Crystal record: Ba2TlSbO6 (P4/mmm)

Ba2TlSbO6 was modelled from Ba2TlSbO6 (Fm-3m) by rearranging the Sb and Tl atoms into a pattern of space group P4/mmm.

Structure relaxed by r2SCAN in the program VASP. Relaxed separately: the machine-learned potential MACE-MPA-0.

Computing times, on virtual CPUs of a shared Intel Xeon server
Method | k-points | One run
r2SCAN (VASP) | 8×8×4 | not given
r2SCAN (GPAW) | 8×8×4 | 3 min on 8 CPUs
TPSS (VASP) | 8×8×4 | not given
r2SCAN-L (VASP) | 8×8×4 | not given
HSE06 (VASP) | 4×4×2 | not given
HSE12s (VASP) | 4×4×2 | not given
MACE-MPA-0 | n/a | under 1 s on 1 CPU
One run is the wall time to compute the 10-atom cell from scratch, at fixed geometry with those k-points, plus any analysis of its bands, orbitals and charges, which differs between methods.

A machine-learned potential finds that this structure, once disturbed, distorts and gains at least 9 meV per atom.

{"space_group": "P4/mmm (No. 123)", "abc_angstrom": [4.198, 4.198, 8.638], "angles": [90, 90, 90], "sites": [["O", "2g", 0, 0, 0.278], ["O", "2e", 0, 0.5, 0.5], ["O", "2f", 0, 0.5, 0], ["Sb", "1b", 0, 0, 0.5], ["Tl", "1a", 0, 0, 0], ["Ba", "2h", 0.5, 0.5, 0.2407]]}

Tl has 6 O at 2.10 to 2.40 Å; Sb has 6 O at 1.92 to 2.10 Å.

At 0 K, MACE-MPA-0 finds it unstable, with imaginary vibration at the zone centre (down to 40i cm⁻¹).

Property | r2SCAN | MACE-MPA-0
Formation energy (eV/atom) | −2.092 | −1.973
Volume per atom (Å³) | 15.22 | 15.76
Bulk modulus (GPa) | n/a | 98

It has no band gap in r2SCAN.